ScZrCdZn (P4mm)

ScZrCdZn was built from ScZrAuZn (P4mm) by replacing Au by Cd.

Method
Our DFT code relaxed the cell in r2SCAN, with our DFT code's soft PAW datasets, plane waves to 500 eV, Gaussian smearing of 0.1 eV. A copy was also relaxed with PBEsol (our DFT code).

Computing times, on virtual CPUs of a shared AMD EPYC server
Method | k-points | One run
r2SCAN (our DFT code) | 11×11×6 | 60 s on 1 CPU
r2SCAN (VASP) | 11×11×6 | not given
PBEsol (our DFT code) | 11×11×6 | 27 s on 1 CPU
TM (VASP) | 11×11×6 | not given
r2SCAN+D3(BJ) (our DFT code) | 11×11×6 | 28 s on 1 CPU
HSE06 (our DFT code) | 9×9×5 | 40 s on 4 CPUs
One run is the wall time to compute the 4-atom cell from scratch, at fixed geometry with those k-points, plus any analysis of its bands, orbitals and charges, which differs between methods.

The plasma energy is the unscreened one, from the bands' slopes on the Fermi surface, which was sampled on a fine grid of its own, and not on the k-mesh. It is not the plasmon's energy, which is shifted by transitions between bands. Among metals that have been measured, Drude fits to optical data mostly come within 10% of such values for simple and noble metals. They are up to about 40% lower for transition metals and their compounds, and lower still for strongly correlated ones. The mean over directions is a root mean square. The product ρλ of resistivity and mean free path follows from the Fermi surface alone, which was sampled on a fine grid of its own, and not on the k-mesh. It assumes one mean free path λ for all electrons, and gives neither ρ nor λ by itself. The smaller it is, the less resistivity a thin film's or wire's surfaces add. As a guide to real films it is rough: among metals that have been measured, fits to resistivity against thickness match it for some, and are larger for most, at times tenfold. The mean over directions is a harmonic one.

Properties
Formation energy (eV/atom): r2SCAN gives −0.295, PBEsol gives −0.280
Volume per atom (Å³): r2SCAN gives 19.96, PBEsol gives 19.35
Drude plasma energy (mean over directions), in eV: r2SCAN gives 3.02, PBEsol gives 2.93
Resistivity times mean free path, ρλ (mean over directions), in 10⁻¹⁶ Ω m²: r2SCAN gives 18.3, PBEsol gives 19.2

It has no band gap in r2SCAN, and the states at the Fermi level are mainly Zr d and Sc d. It has none in HSE06 either.

Stability
At 0 K, PBEsol finds no imaginary vibration in a supercell of 128 atoms.

Structure
data_ScZrCdZn
_symmetry_space_group_name_H-M 'P4mm'
_symmetry_Int_Tables_number 99
_cell_length_a 3.32
_cell_length_b 3.32
_cell_length_c 7.245
_cell_angle_alpha 90
_cell_angle_beta 90
_cell_angle_gamma 90
loop_
_atom_site_label
_atom_site_fract_x
_atom_site_fract_y
_atom_site_fract_z
Sc1 0 0 0.0162
Zn1 0.5 0.5 0.2419
Zr1 0 0 0.4767
Cd1 0.5 0.5 0.7542